Relaxed structures: Ni3C

A uniaxial stress strained Ni3C along [001]. Positive strain is tensile. The atoms and the rest of the lattice relaxed, so that the only stress is the imposed one.

Ni3C (Pnma), +1.2% uniaxial strain along [001], relaxed in r2SCAN (VASP):
{"group": "Pnma", "cell": {"a": 4.879, "b": 6.682, "c": 4.485}, "sites": [["C", "4c", 0.1187, 0.25, 0.0522], ["Ni", "4c", 0.0417, 0.75, 0.3359], ["Ni", "8d", 0.1741, 0.5722, 0.822]]}

Ni3C (Pnma), +1.2% uniaxial strain along [001], relaxed in PBEsol (VASP):
{"group": "Pnma", "cell": {"a": 4.869, "b": 6.638, "c": 4.459}, "sites": [["C", "4c", 0.1188, 0.25, 0.0517], ["Ni", "4c", 0.0405, 0.75, 0.339], ["Ni", "8d", 0.1743, 0.5716, 0.8232]]}

Ni3C (Pnma), +2.4% uniaxial strain along [001], relaxed in r2SCAN (VASP):
{"group": "Pnma", "cell": {"a": 4.859, "b": 6.656, "c": 4.538}, "sites": [["C", "4c", 0.1188, 0.25, 0.0504], ["Ni", "4c", 0.0416, 0.75, 0.3357], ["Ni", "8d", 0.1744, 0.5721, 0.8219]]}

Ni3C (Pnma), +2.4% uniaxial strain along [001], relaxed in PBEsol (VASP):
{"group": "Pnma", "cell": {"a": 4.849, "b": 6.613, "c": 4.512}, "sites": [["C", "4c", 0.1189, 0.25, 0.0497], ["Ni", "4c", 0.0404, 0.75, 0.3388], ["Ni", "8d", 0.1746, 0.5714, 0.8229]]}

Ni3C (Pnma), +3.6% uniaxial strain along [001], relaxed in r2SCAN (VASP):
{"group": "Pnma", "cell": {"a": 4.84, "b": 6.631, "c": 4.591}, "sites": [["C", "4c", 0.119, 0.25, 0.0486], ["Ni", "4c", 0.0415, 0.75, 0.3355], ["Ni", "8d", 0.1747, 0.572, 0.8218]]}

Ni3C (Pnma), +3.6% uniaxial strain along [001], relaxed in PBEsol (VASP):
{"group": "Pnma", "cell": {"a": 4.829, "b": 6.589, "c": 4.565}, "sites": [["C", "4c", 0.119, 0.25, 0.0479], ["Ni", "4c", 0.0402, 0.75, 0.3387], ["Ni", "8d", 0.1748, 0.5713, 0.8228]]}

Ni3C (Pnma), +3.6% uniaxial strain along [001], other dimensions held, relaxed in r2SCAN (VASP):
{"group": "Pnma", "cell": {"a": 4.899, "b": 6.71, "c": 4.591}, "sites": [["C", "4c", 0.119, 0.25, 0.0505], ["Ni", "4c", 0.0448, 0.75, 0.3319], ["Ni", "8d", 0.1726, 0.5733, 0.8195]]}

Ni3C (Pnma), +3.6% uniaxial strain along [001], other dimensions held, relaxed in PBEsol (VASP):
{"group": "Pnma", "cell": {"a": 4.889, "b": 6.666, "c": 4.565}, "sites": [["C", "4c", 0.119, 0.25, 0.0498], ["Ni", "4c", 0.0436, 0.75, 0.3352], ["Ni", "8d", 0.173, 0.5725, 0.8208]]}
